Relaxed structures: Li3MgO

In Li3MgO, a fraction x of the Mg atoms was replaced by Co. Every composition used one cell of 15 atoms with 3 of these sites, and the atoms and the lattice relaxed.

Li3MgO (R-3m), relaxed in r2SCAN:
{"group": "R-3m", "cell": {"a": 5.805, "c": 7.105}, "sites": [["Li", "9e", 0, 0.5, 0], ["Mg", "3a", 0, 0, 0], ["O", "3b", 0, 0, 0.5]]}

Li3MgO (started in R-3m), relaxed in PBEsol:
{"group": "Pm-3m", "cell": {"a": 4.081}, "sites": [["Li", "3c", 0, 0.5, 0.5], ["Mg", "1a", 0, 0, 0], ["O", "1b", 0.5, 0.5, 0.5]]}

Li3MgO (R-3m), relaxed in HSE06:
{"group": "R-3m", "cell": {"a": 5.795, "c": 7.088}, "sites": [["Li", "9e", 0, 0.5, 0], ["Mg", "3a", 0, 0, 0], ["O", "3b", 0, 0, 0.5]]}

Li9Mg2CoO3 (P-3m1), spin-polarized, relaxed in PBEsol:
{"group": "P-3m1", "cell": {"a": 5.69, "c": 6.732}, "sites": [["Co", "1a", 0, 0, 0], ["Li", "3e", 0, 0.5, 0], ["Li", "6i", 0.1565, 0.3131, 0.3084], ["Mg", "2d", "1/3", "2/3", 0.6322], ["O", "1b", 0, 0, 0.5], ["O", "2d", "1/3", "2/3", 0.1754]]}

Li9MgCo2O3 (P-3m1), spin-polarized, relaxed in PBEsol:
{"group": "P-3m1", "cell": {"a": 5.604, "c": 6.588}, "sites": [["Co", "2d", "1/3", "2/3", 0.6923], ["Li", "3e", 0, 0.5, 0], ["Li", "6i", 0.1734, 0.3468, 0.3499], ["Mg", "1a", 0, 0, 0], ["O", "1b", 0, 0, 0.5], ["O", "2d", "1/3", "2/3", 0.1652]]}

Li3CoO (R-3m), spin-polarized, relaxed in r2SCAN:
{"group": "R-3m", "cell": {"a": 5.602, "c": 6.508}, "sites": [["Co", "3a", 0, 0, 0], ["Li", "9e", 0, 0.5, 0], ["O", "3b", 0, 0, 0.5]]}

Li3CoO (R-3m), spin-polarized, relaxed in PBEsol:
{"group": "R-3m", "cell": {"a": 5.553, "c": 6.452}, "sites": [["Co", "3a", 0, 0, 0], ["Li", "9e", 0, 0.5, 0], ["O", "3b", 0, 0, 0.5]]}
